Crystal record: PTeS2 (P1)

PTeS2 was modelled from AsTeS2 (P1) by replacing As by P.

How was it computed?
rVV10: plane-wave DFT (our DFT code), gave the structure
G0W0@PBEsol: many-body GW (VASP), at the rVV10 geometry

Computing times, on virtual CPUs of a shared AMD EPYC server
Method | k-points | One run
rVV10 (our DFT code) | 9×6×4 | 2 min on 1 CPU
HISS (our DFT code) | 5×4×3 | 76 s on 2 CPUs
HSE06+D3(BJ) (our DFT code) | 4×3×2 | 74 s on 1 CPU
HSE06+D3(BJ) (VASP) | 4×3×2 | not given
G0W0@PBEsol (VASP) | 4×3×4 | not given
evGW@r2SCAN (VASP) | 3×2×3 | not given
One run is the wall time to compute the 8-atom cell from scratch, at fixed geometry with those k-points, plus any analysis of its bands, orbitals and charges, which differs between methods. Semilocal runs correct the energies, forces and stresses of HSE06+D3(BJ) (our DFT code) and HSE06+D3(BJ) (VASP) for a coarse k-mesh, and a single run's time leaves them out.

The cell's proportions changed by 23% as it relaxed. The G0W0@PBEsol k-mesh misses a band edge, which was reached by a step of 0.63 eV along the rVV10 bands. Spin-orbit coupling is left out of the properties listed below, though the crystal holds Te. The formation energy's elemental references include orthorhombic P and the S8 molecule. The geometry comes from the rVV10 functional, which tends to make lattice constants too large, by up to about 3%.

Where are the atoms?
The crystal is triclinic (P1). Its primitive cell in JSON:
{"lattice_angstrom": [[4.7107, -0.6981, -0.0073], [-1.0502, 5.9866, -0.009], [-2.4058, 0.2334, 8.4907]], "species": ["S", "S", "S", "S", "P", "P", "Te", "Te"], "fractional": [[0.9779, 0.5562, 0.6863], [0.1324, 0.6646, 0.0493], [0.6395, 0.963, 0.8317], [0.9326, 0.059, 0.1967], [0.0898, 0.0126, 0.9966], [0.379, 0.6137, 0.8868], [0.3557, 0.0542, 0.4296], [0.1654, 0.5692, 0.4527]]}

What does the calculation predict?
Band gap (eV): rVV10 gives 0.80, G0W0@PBEsol gives 1.68
Formation energy (eV/atom): rVV10 gives −0.101
Volume per atom (Å³): rVV10 gives 29.14
Highest TO phonon at Γ (cm⁻¹): rVV10 gives 439

In rVV10 the valence edge is mainly Te p and S p. evGW@r2SCAN tends to overestimate gaps. The self-consistent evGW@r2SCAN in the program VASP gives a band gap of 2.11 eV. The hybrid HSE06+D3(BJ) in the program VASP disagrees on the volume per atom, giving 26.37 Å³. The hybrid HSE06+D3(BJ) in our DFT code disagrees on the volume per atom, giving 26.57 Å³. r2SCAN+D3(BJ) in our DFT code has no result, as its relaxation didn't settle in 14 steps.

What is known of its stability?
At 0 K, rVV10 finds no imaginary vibration at the zone centre.